Relaxed structures: Mg3La

The outermost plane of La on both faces of a (0001) film of Mg3La was replaced by Ca, Sc or Cd. The film has 12 atoms in its cell. They relaxed, at the in-plane lattice that an earlier step gave it.

A (0001) film of Mg3La, about 8 Å thick, relaxed in PBEsol (VASP):
12
Lattice="6.8532 0 0 -3.4266 5.935 0 0 0 18.2362" pbc="T T F"
La 3.427 1.978 6.361
Mg 0 1.844 6.59
Mg -1.829 5.013 6.59
Mg 1.829 5.013 6.59
Mg 1.755 1.013 9.118
Mg 5.098 1.013 9.118
Mg 3.427 3.908 9.118
La 0 3.957 9.118
Mg 0 1.844 11.646
Mg -1.829 5.013 11.646
Mg 1.829 5.013 11.646
La 3.427 1.978 11.875

A (0001) film of Mg3La, about 8 Å thick, relaxed in SCAN+rVV10 (VASP):
12
Lattice="6.8532 0 0 -3.4266 5.935 0 0 0 18.2362" pbc="T T F"
La 3.427 1.978 6.321
Mg 0 1.823 6.583
Mg -1.848 5.023 6.583
Mg 1.848 5.023 6.583
Mg 1.75 1.01 9.118
Mg 5.103 1.01 9.118
Mg 3.427 3.914 9.118
La 0 3.957 9.118
Mg 0 1.823 11.653
Mg -1.848 5.023 11.653
Mg 1.848 5.023 11.653
La 3.427 1.978 11.915

A (0001) film of Mg3La, about 8 Å thick, relaxed in vdW-DF-cx (SIESTA):
12
Lattice="6.8532 0 0 -3.4266 5.935 0 0 0 18.2362" pbc="T T F"
La 3.427 1.978 6.407
Mg 0 1.861 6.531
Mg -1.815 5.005 6.531
Mg 1.815 5.005 6.531
Mg 1.722 0.994 9.118
Mg 5.131 0.994 9.118
Mg 3.427 3.946 9.118
La 0 3.957 9.118
Mg 0 1.861 11.705
Mg -1.815 5.005 11.705
Mg 1.815 5.005 11.705
La 3.427 1.978 11.829

A (0001) film of Mg3La, about 8 Å thick, with Ca for the outermost La, relaxed in PBEsol (VASP):
12
Lattice="6.8532 0 0 -3.4266 5.935 0 0 0 18.515" pbc="T T F"
Ca 3.427 1.978 6.565
Mg 0 1.89 6.687
Mg -1.789 4.99 6.687
Mg 1.789 4.99 6.687
Mg 1.673 0.966 9.258
Mg 5.18 0.966 9.258
La 0 3.957 9.258
Mg 3.427 4.003 9.258
Mg 0 1.89 11.828
Mg -1.789 4.99 11.828
Mg 1.789 4.99 11.828
Ca 3.427 1.978 11.95

A (0001) film of Mg3La, about 8 Å thick, with Ca for the outermost La, relaxed in vdW-DF-cx (SIESTA):
12
Lattice="6.8532 0 0 -3.4266 5.935 0 0 0 18.515" pbc="T T F"
Mg 0 1.896 6.631
Ca 3.427 1.978 6.597
Mg -1.785 4.987 6.631
Mg 1.785 4.987 6.631
Mg 1.658 0.957 9.258
Mg 5.195 0.957 9.258
La 0 3.957 9.258
Mg 3.427 4.021 9.258
Mg 0 1.896 11.884
Ca 3.427 1.978 11.918
Mg -1.785 4.987 11.884
Mg 1.785 4.987 11.884

A (0001) film of Mg3La, about 8 Å thick, with Sc for the outermost La, relaxed in PBEsol (VASP):
12
Lattice="6.8532 0 0 -3.4266 5.935 0 0 0 18.515" pbc="T T F"
Mg 0 1.886 6.662
Mg -1.793 4.992 6.662
Mg 1.793 4.992 6.662
Sc 3.427 1.978 6.999
Mg 1.649 0.952 9.258
Mg 5.204 0.952 9.258
La 0 3.957 9.258
Mg 3.427 4.031 9.258
Sc 3.427 1.978 11.516
Mg 0 1.886 11.853
Mg -1.793 4.992 11.853
Mg 1.793 4.992 11.853

A (0001) film of Mg3La, about 8 Å thick, with Sc for the outermost La, relaxed in SCAN+rVV10 (VASP):
12
Lattice="6.8532 0 0 -3.4266 5.935 0 0 0 18.515" pbc="T T F"
Mg 0 1.867 6.633
Mg -1.81 5.002 6.633
Mg 1.81 5.002 6.633
Sc 3.427 1.978 7.042
Mg 1.608 0.929 9.258
Mg 5.245 0.929 9.258
La 0 3.957 9.258
Mg 3.427 4.078 9.258
Sc 3.427 1.978 11.473
Mg 0 1.867 11.882
Mg -1.81 5.002 11.882
Mg 1.81 5.002 11.882

A (0001) film of Mg3La, about 8 Å thick, with Sc for the outermost La, relaxed in vdW-DF-cx (SIESTA):
12
Lattice="6.8532 0 0 -3.4266 5.935 0 0 0 18.515" pbc="T T F"
Mg 0 1.897 6.618
Mg -1.784 4.986 6.618
Mg 1.784 4.986 6.618
Sc 3.427 1.978 6.997
Mg 1.64 0.947 9.258
Mg 5.213 0.947 9.258
La 0 3.957 9.258
Mg 3.427 4.041 9.258
Sc 3.427 1.978 11.518
Mg 0 1.897 11.897
Mg -1.784 4.986 11.897
Mg 1.784 4.986 11.897

A (0001) film of Mg3La, about 8 Å thick, with Cd for the outermost La, relaxed in PBEsol (VASP):
12
Lattice="6.8532 0 0 -3.4266 5.935 0 0 0 18.515" pbc="T T F"
Mg 0 1.937 6.683
Mg -1.749 4.967 6.683
Mg 1.749 4.967 6.683
Cd 3.427 1.978 7.172
Mg 1.592 0.919 9.258
Mg 5.261 0.919 9.258
La 0 3.957 9.258
Mg 3.427 4.096 9.258
Cd 3.427 1.978 11.343
Mg 0 1.937 11.832
Mg -1.749 4.967 11.832
Mg 1.749 4.967 11.832

A (0001) film of Mg3La, about 8 Å thick, with Cd for the outermost La, relaxed in vdW-DF-cx (SIESTA):
12
Lattice="6.8532 0 0 -3.4266 5.935 0 0 0 18.515" pbc="T T F"
Mg 0 1.934 6.629
Mg -1.752 4.968 6.629
Mg 1.752 4.968 6.629
Cd 3.427 1.978 7.127
Mg 1.6 0.924 9.258
Mg 5.253 0.924 9.258
La 0 3.957 9.258
Mg 3.427 4.087 9.258
Cd 3.427 1.978 11.388
Mg 0 1.934 11.886
Mg -1.752 4.968 11.886
Mg 1.752 4.968 11.886
